Cs2SnH5F (I4mm)

Cs2SnH5F was built from Rb2SiH5F (I4mm) by replacing Si by Sn, then replacing Rb by Cs.

Method
r2SCAN: meta-GGA DFT (VASP), gave the structure
HSE06: hybrid DFT (VASP), at the r2SCAN geometry
PBEsol: plane-wave DFT (VASP), relaxed for itself
SevenNet-0: machine-learned potential, relaxed for itself

Computing times, on virtual CPUs of a shared Intel Xeon server
Method | k-points | One run
r2SCAN (VASP) | 6×6×6 | not given
PBEsol (VASP) | 6×6×6 | not given
SCAN (GPAW) | 6×6×6 | 7.9 min on 2 CPUs
HSE06 (VASP) | 3×3×3 | not given
SevenNet-0 | n/a | under 1 s on 1 CPU
One run is the wall time to compute the 9-atom cell from scratch, at fixed geometry with those k-points, plus any analysis of its bands, orbitals and charges, which differs between methods.

Optical values are for the mean permittivity over polarisations, from direct transitions, broadened by 0.1 eV or more, and lack excitons, local fields and phonons. They have a k-mesh of their own (10×10×10), which can leave them a few per cent off. For HSE06 they come from the transitions of r2SCAN, all moved by the difference between the direct gaps, which can jump by a few tenths of an eV where that gap changes its k-point or its bands. The onset of absorption is not the band gap. In tests on known crystals, it was typically 23% too low in PBEsol and 8% too low in r2SCAN, but 9% too high with the hybrid HSE06. In tests on transparent crystals, the index at 589 nm was typically 11% too high in PBEsol and 6% too high in r2SCAN, and 3 or 4% off with the hybrid HSE06. In tests on known crystals, the index and extinction at 193 nm were typically 0.1 off, and at times 0.6. A method whose gap is too narrow can find absorption in a crystal that is really transparent at that wavelength.

Properties
Property | r2SCAN | HSE06 | PBEsol | SevenNet-0
Band gap (eV) | 2.64 | 3.22 | 2.06 | n/a
Formation energy (eV/atom) | −0.614 | n/a | −0.554 | −0.561
Volume per atom (Å³) | 20.17 | n/a | 19.10 | 20.04
Onset of strong absorption (10 per μm), in eV | 4.88 | 5.41 | 4.30 | n/a
Reflectance at 589 nm (%) | 7.7 | 7.0 | 10.1 | n/a
Refractive index at 589 nm | 1.77 | 1.72 | 1.93 | n/a
Extinction coefficient at 193 nm | 0.93 | 0.47 | 1.16 | n/a

In r2SCAN the gap is indirect; the valence edge is mainly H s and Sn d; the conduction edge is mainly Sn s.

Stability
At 0 K, SevenNet-0 finds no imaginary vibration in a supercell of 72 atoms.

Structure
The crystal is tetragonal (I4mm). Its primitive cell in POSCAR format:
Cs2SnH5F
1.0
-3.1073 4.6993 -3.1073
3.1073 4.6993 3.1073
3.1073 -4.6993 -3.1073
H F Sn Cs
5 1 1 2
Direct
0.0384 0.0384 0
0.455 0.455 0.4173
0.455 0.0377 0
0.0377 0.0377 0.5827
0.0377 0.455 0
0.4651 0.4651 0
0.2336 0.2336 0
0.494 0.994 0.5
0.994 0.494 0.5

Sn has 1 F at 2.18 and 5 H at 1.83 to 1.84 Å.